Relaxed structures: ScIn2GaN4

In ScIn2GaN4, every Ga atom was replaced by B, Al or Y. Each began in the structure of ScIn2GaN4, and the atoms and the lattice relaxed within its symmetry.

ScIn2GaN4 (P3m1), relaxed in PBE (Quantum ESPRESSO):
{"group": "P3m1", "cell": {"a": 3.483, "c": 11.143}, "sites": [["Ga", "1a", 0, 0, 0.2523], ["In", "1a", 0, 0, 0.745], ["In", "1b", "1/3", "2/3", 0.0101], ["N", "1a", 0, 0, 0.0765], ["N", "1a", 0, 0, 0.5476], ["N", "1b", "1/3", "2/3", 0.3029], ["N", "1b", "1/3", "2/3", 0.8135], ["Sc", "1b", "1/3", "2/3", 0.4929]]}

ScIn2GaN4 (P3m1), relaxed in r2SCAN (VASP):
{"group": "P3m1", "cell": {"a": 3.458, "c": 11.054}, "sites": [["Ga", "1a", 0, 0, 0.2513], ["In", "1a", 0, 0, 0.7461], ["In", "1b", "1/3", "2/3", 0.0104], ["N", "1a", 0, 0, 0.076], ["N", "1a", 0, 0, 0.5492], ["N", "1b", "1/3", "2/3", 0.3011], ["N", "1b", "1/3", "2/3", 0.8139], ["Sc", "1b", "1/3", "2/3", 0.4928]]}

ScIn2GaN4 (P3m1), relaxed in LDA (CP2K):
{"group": "P3m1", "cell": {"a": 3.422, "c": 10.955}, "sites": [["Ga", "1a", 0, 0, 0.2531], ["In", "1a", 0, 0, 0.7444], ["In", "1b", "1/3", "2/3", 0.0099], ["N", "1a", 0, 0, 0.077], ["N", "1a", 0, 0, 0.5475], ["N", "1b", "1/3", "2/3", 0.3026], ["N", "1b", "1/3", "2/3", 0.8135], ["Sc", "1b", "1/3", "2/3", 0.4927]]}

ScIn2BN4 (P3m1), unstable to distortion according to a learned potential, relaxed in PBEsol (VASP):
{"group": "P3m1", "cell": {"a": 3.335, "c": 10.724}, "sites": [["B", "1a", 0, 0, 0.2364], ["In", "1a", 0, 0, 0.7452], ["In", "1b", "1/3", "2/3", 0.024], ["N", "1a", 0, 0, 0.0999], ["N", "1a", 0, 0, 0.547], ["N", "1b", "1/3", "2/3", 0.2839], ["N", "1b", "1/3", "2/3", 0.8263], ["Sc", "1b", "1/3", "2/3", 0.478]]}

ScIn2BN4 (P3m1), unstable to distortion according to a learned potential, relaxed in r2SCAN (VASP):
{"group": "P3m1", "cell": {"a": 3.362, "c": 10.725}, "sites": [["B", "1a", 0, 0, 0.2345], ["In", "1a", 0, 0, 0.7465], ["In", "1b", "1/3", "2/3", 0.0251], ["N", "1a", 0, 0, 0.0989], ["N", "1a", 0, 0, 0.5476], ["N", "1b", "1/3", "2/3", 0.2833], ["N", "1b", "1/3", "2/3", 0.8266], ["Sc", "1b", "1/3", "2/3", 0.4784]]}

ScIn2BN4 (P3m1), unstable to distortion according to a learned potential, relaxed in LDA (CP2K):
{"group": "P3m1", "cell": {"a": 3.309, "c": 10.683}, "sites": [["B", "1a", 0, 0, 0.2375], ["In", "1a", 0, 0, 0.7442], ["In", "1b", "1/3", "2/3", 0.0236], ["N", "1a", 0, 0, 0.1008], ["N", "1a", 0, 0, 0.5462], ["N", "1b", "1/3", "2/3", 0.2847], ["N", "1b", "1/3", "2/3", 0.8261], ["Sc", "1b", "1/3", "2/3", 0.4778]]}

ScIn2AlN4 (P3m1), relaxed in r2SCAN (VASP):
{"group": "P3m1", "cell": {"a": 3.434, "c": 10.988}, "sites": [["Al", "1a", 0, 0, 0.251], ["In", "1a", 0, 0, 0.7458], ["In", "1b", "1/3", "2/3", 0.0128], ["N", "1a", 0, 0, 0.0808], ["N", "1a", 0, 0, 0.5475], ["N", "1b", "1/3", "2/3", 0.2973], ["N", "1b", "1/3", "2/3", 0.8152], ["Sc", "1b", "1/3", "2/3", 0.4902]]}

ScIn2AlN4 (P3m1), relaxed in LDA (CP2K):
{"group": "P3m1", "cell": {"a": 3.403, "c": 10.864}, "sites": [["Al", "1a", 0, 0, 0.2532], ["In", "1a", 0, 0, 0.7441], ["In", "1b", "1/3", "2/3", 0.0128], ["N", "1a", 0, 0, 0.0818], ["N", "1a", 0, 0, 0.5452], ["N", "1b", "1/3", "2/3", 0.2989], ["N", "1b", "1/3", "2/3", 0.8145], ["Sc", "1b", "1/3", "2/3", 0.4903]]}

ScIn2YN4 (P3m1), relaxed in PBE (Quantum ESPRESSO):
{"group": "P3m1", "cell": {"a": 3.662, "c": 11.113}, "sites": [["In", "1a", 0, 0, 0.7437], ["In", "1b", "1/3", "2/3", 0.9979], ["N", "1a", 0, 0, 0.0565], ["N", "1a", 0, 0, 0.5445], ["N", "1b", "1/3", "2/3", 0.3243], ["N", "1b", "1/3", "2/3", 0.7984], ["Sc", "1b", "1/3", "2/3", 0.5098], ["Y", "1a", 0, 0, 0.2657]]}

ScIn2YN4 (P3m1), relaxed in LDA (CP2K):
{"group": "P3m1", "cell": {"a": 3.626, "c": 10.66}, "sites": [["In", "1a", 0, 0, 0.7443], ["In", "1b", "1/3", "2/3", 0.0007], ["N", "1a", 0, 0, 0.0544], ["N", "1a", 0, 0, 0.5397], ["N", "1b", "1/3", "2/3", 0.3237], ["N", "1b", "1/3", "2/3", 0.7947], ["Sc", "1b", "1/3", "2/3", 0.5133], ["Y", "1a", 0, 0, 0.27]]}

ScIn2AlN4 (P3m1), held on the lattice of ScIn2GaN4, relaxed in PBEsol (VASP):
{"group": "P3m1", "cell": {"a": 3.445, "c": 11.01}, "sites": [["Al", "1a", 0, 0, 0.252], ["In", "1a", 0, 0, 0.7452], ["In", "1b", "1/3", "2/3", 0.0127], ["N", "1a", 0, 0, 0.0806], ["N", "1a", 0, 0, 0.5465], ["N", "1b", "1/3", "2/3", 0.2986], ["N", "1b", "1/3", "2/3", 0.8146], ["Sc", "1b", "1/3", "2/3", 0.4906]]}

ScIn2AlN4 (P3m1), held on the lattice of ScIn2GaN4, relaxed in r2SCAN (VASP):
{"group": "P3m1", "cell": {"a": 3.458, "c": 11.053}, "sites": [["Al", "1a", 0, 0, 0.2506], ["In", "1a", 0, 0, 0.7461], ["In", "1b", "1/3", "2/3", 0.013], ["N", "1a", 0, 0, 0.0806], ["N", "1a", 0, 0, 0.5475], ["N", "1b", "1/3", "2/3", 0.2975], ["N", "1b", "1/3", "2/3", 0.8151], ["Sc", "1b", "1/3", "2/3", 0.4904]]}

ScIn2AlN4 (P3m1), held on the lattice of ScIn2GaN4, relaxed in LDA (CP2K):
{"group": "P3m1", "cell": {"a": 3.422, "c": 10.958}, "sites": [["Al", "1a", 0, 0, 0.2526], ["In", "1a", 0, 0, 0.7443], ["In", "1b", "1/3", "2/3", 0.0126], ["N", "1a", 0, 0, 0.0816], ["N", "1a", 0, 0, 0.5456], ["N", "1b", "1/3", "2/3", 0.2992], ["N", "1b", "1/3", "2/3", 0.8147], ["Sc", "1b", "1/3", "2/3", 0.4902]]}
